Orthorhombic NbMo5W3 from first principles

This crystal was derived from TaW8 (I4/mmm) by replacing 62.5% of the W by Mo in an ordered pattern, then replacing Ta by Nb.

Structure relaxed by r2SCAN in the program VASP. Relaxed separately: PBEsol (Quantum ESPRESSO), the machine-learned potential PET-OMat-S and SOGGA (VASP).

Computing times, on virtual CPUs of a shared AMD EPYC server
Method | k-points | One run
r2SCAN (VASP) | 9×9×9 | not given
r2SCAN (GPAW) | 9×9×9 | 16 min on 8 CPUs
PBEsol (Quantum ESPRESSO) | 9×9×9 | not given
SOGGA (VASP) | 9×9×9 | not given
LAK (VASP) | 9×9×9 | not given
PET-OMat-S | n/a | under 1 s on 1 CPU
One run is the wall time to compute the 9-atom cell from scratch, at fixed geometry with those k-points, plus any analysis of its bands, orbitals and charges, which differs between methods.

SOGGA is a GGA for solids, which keeps the gradient expansion to second order. The density of states is a broadened average over interpolated bands, and can be 20% or more from the value at the Fermi level itself.

Method | Formation energy (eV/atom) | Volume per atom (Å³) | Bulk modulus (GPa) | Density of states at E_F (states/eV per atom)
r2SCAN | −0.041 | 16.00 | n/a | 0.44
PBEsol | −0.044 | 15.62 | n/a | 0.47
PET-OMat-S | −0.037 | 16.17 | 255 | n/a
SOGGA | −0.043 | 15.57 | n/a | 0.46

It has no band gap in r2SCAN, and the states at the Fermi level are mainly Mo d and W d.

At 0 K, PET-OMat-S finds no imaginary vibration in a supercell of 18 atoms.

The crystal is orthorhombic (Imm2). Its primitive cell in extended XYZ format, in Å:
9
Lattice="0 0 -3.1732 4.7646 -4.762 -1.5866 -4.7646 -4.762 1.5866" pbc="T T T"
Nb 4.753 -4.762 -1.587
Mo -1.604 -1.606 -1.587
Mo -1.604 -7.918 -1.587
Mo -1.578 -4.762 -1.587
Mo 0.001 -6.34 -3.173
Mo 0.001 -3.184 -3.173
W -3.154 -3.155 0
W -3.154 -6.37 0
W 1.577 -4.762 -1.587